Relaxed structures: Ti3AlC

The amount of Nb in Ti3AlC was varied, by putting it in place of one Al atom in cells of 35 and 20 atoms. In each cell the atoms and the lattice relaxed.

Ti3AlC (Pm-3m), relaxed in mBEEF (VASP):
{"group": "Pm-3m", "cell": {"a": 4.15}, "sites": [["Al", "1a", 0, 0, 0], ["C", "1b", 0.5, 0.5, 0.5], ["Ti", "3c", 0, 0.5, 0.5]]}

Nb substituting for Al in Ti3AlC (Pm-3m), 14.3% Nb, relaxed in r2SCAN (our DFT code):
{"group": "R-3", "cell": {"a": 15.638, "c": 7.245}, "sites": [["Al", "18f", 0.0478, 0.238, 0.6674], ["C", "3b", 0, 0, 0.5], ["C", "18f", 0.0479, 0.2394, 0.1677], ["Nb", "3a", 0, 0, 0], ["Ti", "9e", 0, 0.5, 0], ["Ti", "18f", 0.0243, 0.6193, 0.3317], ["Ti", "18f", 0.0244, 0.1187, 0.3317], ["Ti", "18f", 0.072, 0.8574, 0.9988]]}

Nb substituting for Al in Ti3AlC (Pm-3m), 14.3% Nb, relaxed in PBEsol (our DFT code):
{"group": "R-3", "cell": {"a": 15.533, "c": 7.196}, "sites": [["Al", "18f", 0.0478, 0.2382, 0.6671], ["C", "3b", 0, 0, 0.5], ["C", "18f", 0.0478, 0.2391, 0.1676], ["Nb", "3a", 0, 0, 0], ["Ti", "9e", 0, 0.5, 0], ["Ti", "18f", 0.0243, 0.6192, 0.3319], ["Ti", "18f", 0.0245, 0.1188, 0.332], ["Ti", "18f", 0.072, 0.8574, 0.9987]]}

Nb substituting for Al in Ti3AlC (Pm-3m), 14.3% Nb, relaxed in r2SCAN+D3(BJ) (our DFT code):
{"group": "R-3", "cell": {"a": 15.553, "c": 7.209}, "sites": [["Al", "18f", 0.0478, 0.238, 0.6675], ["C", "3b", 0, 0, 0.5], ["C", "18f", 0.0479, 0.2393, 0.1678], ["Nb", "3a", 0, 0, 0], ["Ti", "9e", 0, 0.5, 0], ["Ti", "18f", 0.0243, 0.6192, 0.3318], ["Ti", "18f", 0.0246, 0.1189, 0.3323], ["Ti", "18f", 0.0721, 0.8574, 0.9985]]}

Nb substituting for Al in Ti3AlC (Pm-3m), 14.3% Nb, relaxed in HSE06 (our DFT code):
{"group": "R-3", "cell": {"a": 15.561, "c": 7.21}, "sites": [["Al", "18f", 0.0479, 0.2382, 0.6672], ["C", "3b", 0, 0, 0.5], ["C", "18f", 0.0478, 0.2393, 0.1679], ["Nb", "3a", 0, 0, 0], ["Ti", "9e", 0, 0.5, 0], ["Ti", "18f", 0.0242, 0.6193, 0.3318], ["Ti", "18f", 0.0244, 0.1185, 0.3311], ["Ti", "18f", 0.0719, 0.8574, 0.999]]}

Nb substituting for Al in Ti3AlC (Pm-3m), 14.3% Nb, relaxed in HSE03 (our DFT code):
{"group": "R-3", "cell": {"a": 15.573, "c": 7.215}, "sites": [["Al", "18f", 0.0479, 0.2382, 0.6672], ["C", "3b", 0, 0, 0.5], ["C", "18f", 0.0478, 0.2393, 0.1678], ["Nb", "3a", 0, 0, 0], ["Ti", "9e", 0, 0.5, 0], ["Ti", "18f", 0.0242, 0.6194, 0.3318], ["Ti", "18f", 0.0244, 0.1185, 0.3312], ["Ti", "18f", 0.0719, 0.8574, 0.999]]}

Nb substituting for Al in Ti3AlC (Pm-3m), 25% Nb, relaxed in r2SCAN (our DFT code):
{"group": "Im-3m", "cell": {"a": 8.381}, "sites": [["Al", "6b", 0, 0, 0.5], ["C", "8c", 0.25, 0.25, 0.25], ["Nb", "2a", 0, 0, 0], ["Ti", "24h", 0, 0.2493, 0.2493]]}

Nb substituting for Al in Ti3AlC (Pm-3m), 25% Nb, relaxed in PBEsol (our DFT code):
{"group": "Im-3m", "cell": {"a": 8.322}, "sites": [["Al", "6b", 0, 0, 0.5], ["C", "8c", 0.25, 0.25, 0.25], ["Nb", "2a", 0, 0, 0], ["Ti", "24h", 0, 0.2495, 0.2495]]}

Nb substituting for Al in Ti3AlC (Pm-3m), 25% Nb, relaxed in mBEEF (VASP):
{"group": "Im-3m", "cell": {"a": 8.357}, "sites": [["Al", "6b", 0, 0, 0.5], ["C", "8c", 0.25, 0.25, 0.25], ["Nb", "2a", 0, 0, 0], ["Ti", "24h", 0, 0.2494, 0.2494]]}

Nb substituting for Al in Ti3AlC (Pm-3m), 25% Nb, relaxed in r2SCAN+D3(BJ) (our DFT code):
{"group": "Im-3m", "cell": {"a": 8.338}, "sites": [["Al", "6b", 0, 0, 0.5], ["C", "8c", 0.25, 0.25, 0.25], ["Nb", "2a", 0, 0, 0], ["Ti", "24h", 0, 0.2491, 0.2491]]}

Nb substituting for Al in Ti3AlC (Pm-3m), 25% Nb, relaxed in HSE06 (our DFT code):
{"group": "Im-3m", "cell": {"a": 8.341}, "sites": [["Al", "6b", 0, 0, 0.5], ["C", "8c", 0.25, 0.25, 0.25], ["Nb", "2a", 0, 0, 0], ["Ti", "24h", 0, 0.2492, 0.2492]]}

Nb substituting for Al in Ti3AlC (Pm-3m), 25% Nb, relaxed in HSE03 (our DFT code):
{"group": "Im-3m", "cell": {"a": 8.347}, "sites": [["Al", "6b", 0, 0, 0.5], ["C", "8c", 0.25, 0.25, 0.25], ["Nb", "2a", 0, 0, 0], ["Ti", "24h", 0, 0.2492, 0.2492]]}
